Crystal record: W3NbSi8 (P2/m)

W3NbSi8 was derived from W3MoSi8 (P2/m; itself made from WSi2 by substitution) by replacing Mo by Nb.

The geometry is from r2SCAN (VASP, 500 eV cutoff) under symmetry constraints. Values from PBEsol (GPAW) and the machine-learned potential PET-OMAD-S follow a separate relaxation.

Computing times, on virtual CPUs of a shared server
Method | k-points | One run
r2SCAN (VASP) | 7×7×4 | not given
r2SCAN (GPAW) | 7×7×4 | 5.6 min on 8 CPUs
PBEsol (GPAW) | 7×7×4 | 2.5 min on 6 CPUs
MS2 (GPAW) | 7×7×4 | 5.8 min on 8 CPUs
PET-OMAD-S | n/a | under 1 s on 1 CPU
One run is the wall time to compute the 12-atom cell from scratch, at fixed geometry with those k-points, plus any analysis of its bands, orbitals and charges, which differs between methods.

The density of states is a broadened average over interpolated bands, and can be 20% or more from the value at the Fermi level itself.

Formation energy (eV/atom): r2SCAN gives −0.335, PBEsol gives −0.476, PET-OMAD-S gives −0.476
Volume per atom (Å³): r2SCAN gives 13.69, PBEsol gives 13.65, PET-OMAD-S gives 13.62
Bulk modulus (GPa): PET-OMAD-S gives 201
Density of states within 0.4 eV of E_F (states/eV per atom): r2SCAN gives 0.22, PBEsol gives 0.23

It has no band gap in r2SCAN, and the states at the Fermi level are mainly W d and Nb d.

At 0 K, PET-OMAD-S finds no imaginary vibration in a supercell of 48 atoms.

Monoclinic, P2/m (No. 10), with a = 4.558 Å, b = 4.560 Å, c = 7.902 Å, β = 90.1°
Si 2m (0.250, 0, 0.583), 2m (0.748, 0, 0.083), 2n (0.500, 1/2, 0.332), 2n (0.002, 1/2, 0.166)
Nb 1f (0, 1/2, 1/2)
W 2m (0.249, 0, 0.248), 1e (1/2, 1/2, 0)